Relaxed structures: Ti8In19Hg

A second Hg atom was put on In sites at different distances from the first, in Hg-doped Ti2In5. All runs used one cell of 28 atoms, in which the atoms and the lattice relaxed.

Ti8In19Hg (Cmmm), relaxed in r2SCAN:
{"group": "Cmmm", "cell": {"a": 14.172, "b": 14.211, "c": 5.965}, "sites": [["Hg", "2b", 0, 0.5, 0], ["In", "2a", 0, 0, 0], ["In", "2c", 0, 0.5, 0.5], ["In", "2d", 0, 0, 0.5], ["In", "8p", 0.1147, 0.1778, 0], ["In", "8p", 0.1761, 0.3868, 0], ["In", "8q", 0.1147, 0.1778, 0.5], ["In", "8q", 0.1779, 0.3855, 0.5], ["Ti", "8n", 0, 0.3198, 0.2511], ["Ti", "8o", 0.1796, 0, 0.2487]]}

Ti8In19Hg (Cmmm), relaxed in PBEsol:
{"group": "Cmmm", "cell": {"a": 14.025, "b": 14.06, "c": 5.928}, "sites": [["Hg", "2b", 0, 0.5, 0], ["In", "2a", 0, 0, 0], ["In", "2c", 0, 0.5, 0.5], ["In", "2d", 0, 0, 0.5], ["In", "8p", 0.115, 0.178, 0], ["In", "8p", 0.1761, 0.3868, 0], ["In", "8q", 0.1148, 0.1779, 0.5], ["In", "8q", 0.1782, 0.3853, 0.5], ["Ti", "8n", 0, 0.32, 0.251], ["Ti", "8o", 0.1794, 0, 0.2486]]}

Ti4In9Hg (Pm), close pair, relaxed in r2SCAN:
{"group": "Pm", "cell": {"a": 10.045, "b": 5.94, "c": 10.052, "beta": 90.16}, "sites": [["Hg", "1a", 0.7043, 0, 0.4375], ["Hg", "1a", 0.9976, 0, 0.5007], ["In", "1a", 0.0635, 0, 0.7894], ["In", "1a", 0.2078, 0, 0.0638], ["In", "1a", 0.2879, 0, 0.5633], ["In", "1a", 0.4389, 0, 0.2928], ["In", "1a", 0.5003, 0, 0.9994], ["In", "1a", 0.5647, 0, 0.705], ["In", "1a", 0.7924, 0, 0.9364], ["In", "1a", 0.9358, 0, 0.2134], ["In", "1b", 0.0638, 0.5, 0.7919], ["In", "1b", 0.208, 0.5, 0.0631], ["In", "1b", 0.2923, 0.5, 0.5631], ["In", "1b", 0.4371, 0.5, 0.2922], ["In", "1b", 0.5004, 0.5, 0.9998], ["In", "1b", 0.5631, 0.5, 0.7075], ["In", "1b", 0.7069, 0.5, 0.4372], ["In", "1b", 0.7931, 0.5, 0.9371], ["In", "1b", 0.9372, 0.5, 0.2074], ["In", "1b", 0.9998, 0.5, 0.4997], ["Ti", "2c", 0.181, 0.2503, 0.3199], ["Ti", "2c", 0.3207, 0.2482, 0.8202], ["Ti", "2c", 0.6802, 0.2489, 0.1784], ["Ti", "2c", 0.8207, 0.2515, 0.6812]]}

Ti4In9Hg (Pm), close pair, relaxed in PBEsol:
{"group": "Pm", "cell": {"a": 9.941, "b": 5.905, "c": 9.942, "beta": 90.16}, "sites": [["Hg", "1a", 0.7047, 0, 0.4377], ["Hg", "1a", 0.9974, 0, 0.5003], ["In", "1a", 0.0632, 0, 0.7893], ["In", "1a", 0.2071, 0, 0.0636], ["In", "1a", 0.2875, 0, 0.5633], ["In", "1a", 0.4396, 0, 0.2943], ["In", "1a", 0.5002, 0, 0.9997], ["In", "1a", 0.5642, 0, 0.7041], ["In", "1a", 0.7928, 0, 0.9366], ["In", "1a", 0.9357, 0, 0.2133], ["In", "1b", 0.0002, 0.5, 0.4997], ["In", "1b", 0.0639, 0.5, 0.7926], ["In", "1b", 0.2079, 0.5, 0.063], ["In", "1b", 0.2931, 0.5, 0.563], ["In", "1b", 0.437, 0.5, 0.2922], ["In", "1b", 0.5005, 0.5, 0.9997], ["In", "1b", 0.5631, 0.5, 0.7075], ["In", "1b", 0.7067, 0.5, 0.4371], ["In", "1b", 0.7933, 0.5, 0.9371], ["In", "1b", 0.9375, 0.5, 0.2065], ["Ti", "2c", 0.1809, 0.2501, 0.32], ["Ti", "2c", 0.3208, 0.2479, 0.8203], ["Ti", "2c", 0.6801, 0.2488, 0.1786], ["Ti", "2c", 0.8206, 0.2516, 0.6808]]}

Ti4In9Hg (Pm), middle pair, relaxed in r2SCAN:
{"group": "Pm", "cell": {"a": 10.037, "b": 5.943, "c": 10.051, "beta": 90.23}, "sites": [["Hg", "1a", 0.0007, 0, 0.4999], ["Hg", "1b", 0.2949, 0.5, 0.563], ["In", "1a", 0.0628, 0, 0.7888], ["In", "1a", 0.207, 0, 0.0629], ["In", "1a", 0.2908, 0, 0.5624], ["In", "1a", 0.4366, 0, 0.2924], ["In", "1a", 0.4997, 0, 0], ["In", "1a", 0.5635, 0, 0.7076], ["In", "1a", 0.7109, 0, 0.4368], ["In", "1a", 0.7921, 0, 0.9363], ["In", "1a", 0.9364, 0, 0.2109], ["In", "1b", 0.0044, 0.5, 0.5015], ["In", "1b", 0.0631, 0.5, 0.793], ["In", "1b", 0.2078, 0.5, 0.0634], ["In", "1b", 0.4361, 0.5, 0.2954], ["In", "1b", 0.4995, 0.5, 0.0003], ["In", "1b", 0.5599, 0.5, 0.7061], ["In", "1b", 0.71, 0.5, 0.4366], ["In", "1b", 0.7916, 0.5, 0.9366], ["In", "1b", 0.9365, 0.5, 0.2081], ["Ti", "2c", 0.1795, 0.2503, 0.3182], ["Ti", "2c", 0.3196, 0.2486, 0.8212], ["Ti", "2c", 0.6795, 0.2495, 0.1797], ["Ti", "2c", 0.8192, 0.2524, 0.6799]]}

Ti4In9Hg (Pm), middle pair, relaxed in PBEsol:
{"group": "Pm", "cell": {"a": 9.933, "b": 5.908, "c": 9.941, "beta": 90.23}, "sites": [["Hg", "1a", 0.0003, 0, 0.4999], ["Hg", "1b", 0.2953, 0.5, 0.5629], ["In", "1a", 0.0625, 0, 0.789], ["In", "1a", 0.2064, 0, 0.0627], ["In", "1a", 0.2906, 0, 0.5624], ["In", "1a", 0.4368, 0, 0.2926], ["In", "1a", 0.4997, 0, 0.9999], ["In", "1a", 0.5634, 0, 0.7071], ["In", "1a", 0.7106, 0, 0.4369], ["In", "1a", 0.7928, 0, 0.9366], ["In", "1a", 0.9364, 0, 0.2108], ["In", "1b", 0.0045, 0.5, 0.5018], ["In", "1b", 0.0634, 0.5, 0.7934], ["In", "1b", 0.2077, 0.5, 0.0635], ["In", "1b", 0.4363, 0.5, 0.2961], ["In", "1b", 0.4996, 0.5, 0.0002], ["In", "1b", 0.5596, 0.5, 0.7051], ["In", "1b", 0.7098, 0.5, 0.4365], ["In", "1b", 0.792, 0.5, 0.9366], ["In", "1b", 0.9366, 0.5, 0.2077], ["Ti", "2c", 0.1795, 0.2503, 0.3185], ["Ti", "2c", 0.3198, 0.2486, 0.8211], ["Ti", "2c", 0.6793, 0.2495, 0.1796], ["Ti", "2c", 0.8193, 0.2523, 0.6798]]}

Ti4In9Hg (Pm), far pair, relaxed in r2SCAN:
{"group": "Pm", "cell": {"a": 10.038, "b": 5.943, "c": 10.051, "beta": 90.12}, "sites": [["Hg", "1b", 0.2953, 0.5, 0.4365], ["Hg", "1b", 0.4998, 0.5, 0.9997], ["In", "1a", 0, 0, 0.5001], ["In", "1a", 0.0627, 0, 0.208], ["In", "1a", 0.2071, 0, 0.9372], ["In", "1a", 0.2935, 0, 0.4379], ["In", "1a", 0.4366, 0, 0.708], ["In", "1a", 0.4998, 0, 0], ["In", "1a", 0.5631, 0, 0.2924], ["In", "1a", 0.7076, 0, 0.5629], ["In", "1a", 0.7921, 0, 0.0635], ["In", "1a", 0.9367, 0, 0.7921], ["In", "1b", 0.0042, 0.5, 0.4985], ["In", "1b", 0.0635, 0.5, 0.2073], ["In", "1b", 0.2113, 0.5, 0.9365], ["In", "1b", 0.4357, 0.5, 0.7075], ["In", "1b", 0.5603, 0.5, 0.2907], ["In", "1b", 0.7099, 0.5, 0.5635], ["In", "1b", 0.7885, 0.5, 0.0635], ["In", "1b", 0.9367, 0.5, 0.7922], ["Ti", "2c", 0.1787, 0.2504, 0.6811], ["Ti", "2c", 0.3188, 0.2486, 0.1795], ["Ti", "2c", 0.6801, 0.2495, 0.8197], ["Ti", "2c", 0.8201, 0.2523, 0.3206]]}

Ti4In9Hg (Pm), far pair, relaxed in PBEsol:
{"group": "Pm", "cell": {"a": 9.934, "b": 5.908, "c": 9.94, "beta": 90.08}, "sites": [["Hg", "1b", 0.2957, 0.5, 0.4368], ["Hg", "1b", 0.4999, 0.5, 0.9998], ["In", "1a", 0.0625, 0, 0.2075], ["In", "1a", 0.2065, 0, 0.9372], ["In", "1a", 0.2936, 0, 0.4378], ["In", "1a", 0.4365, 0, 0.7077], ["In", "1a", 0.4997, 0, 0.0001], ["In", "1a", 0.5633, 0, 0.2927], ["In", "1a", 0.707, 0, 0.5629], ["In", "1a", 0.7926, 0, 0.0636], ["In", "1a", 0.9366, 0, 0.7926], ["In", "1a", 0.9997, 0, 0.5002], ["In", "1b", 0.0045, 0.5, 0.4982], ["In", "1b", 0.0634, 0.5, 0.2067], ["In", "1b", 0.2115, 0.5, 0.9365], ["In", "1b", 0.436, 0.5, 0.707], ["In", "1b", 0.5599, 0.5, 0.2914], ["In", "1b", 0.7097, 0.5, 0.5633], ["In", "1b", 0.7885, 0.5, 0.0635], ["In", "1b", 0.9369, 0.5, 0.7926], ["Ti", "2c", 0.1788, 0.2505, 0.6807], ["Ti", "2c", 0.3191, 0.2488, 0.1796], ["Ti", "2c", 0.6799, 0.2497, 0.8198], ["Ti", "2c", 0.8202, 0.2525, 0.3207]]}
